Crystal record: Pb3HgS3Se (Pm)

This crystal was derived from Cd3HgS3Se (Pm; itself made from CdS by substitution) by replacing Cd by Pb.

How was it computed?
The geometry is from PBEsol (VASP, 500 eV cutoff) under symmetry constraints. Single-point runs followed with the hybrid HSE06 (PySCF). Values from the machine-learned potential PET-OMat-S+D3(BJ) follow a separate relaxation.

Computing times, on virtual CPUs of a shared server
Method | k-points | One run
PBEsol (VASP) | 4×6×3 | not given
HSE06 (PySCF) | 2×3×2 | 25 min on 1 CPU
PET-OMat-S+D3(BJ) | n/a | under 1 s on 1 CPU
One run is the wall time to compute the 8-atom cell from scratch, at fixed geometry with those k-points, plus any analysis of its bands, orbitals and charges, which differs between methods.

The cell's proportions changed by 38% as it relaxed. A machine-learned potential finds that this structure, once disturbed, distorts and gains at least 59 meV per atom. The HSE06 k-mesh misses a band edge, which was reached by a step of 0.11 eV along the PBEsol bands. Spin-orbit coupling is left out of the properties listed below, though the crystal holds Hg and Pb. The formation energy's elemental references include the S8 molecule.

What does the calculation predict?
Band gap (eV): PBEsol gives 0.22, HSE06 gives 0.81
Formation energy (eV/atom): PBEsol gives −0.327, PET-OMat-S+D3(BJ) gives −0.378
Volume per atom (Å³): PBEsol gives 30.60, PET-OMat-S+D3(BJ) gives 31.43

Local-orbital PBE in the program SIESTA disagrees on the formation energy, giving −0.506 eV/atom.

What is known of its stability?
At 0 K, PET-OMat-S+D3(BJ) finds it unstable, with imaginary vibration at the zone centre (down to 25i cm⁻¹).

Where are the atoms?
The crystal is monoclinic (Pm). Its primitive cell in extended XYZ format, in Å:
8
Lattice="0.024 6.0376 0 0 0 -4.5691 -8.8739 -0.0337 0" pbc="T T T"
S -7.377 3.507 -2.285
S -5.692 0.426 0
S -2.989 3.428 0
Se -1.728 0.502 -2.285
Pb -1.442 3.415 -2.285
Pb -7.355 0.263 -2.285
Pb -5.774 3.326 0
Hg -3.078 0.044 0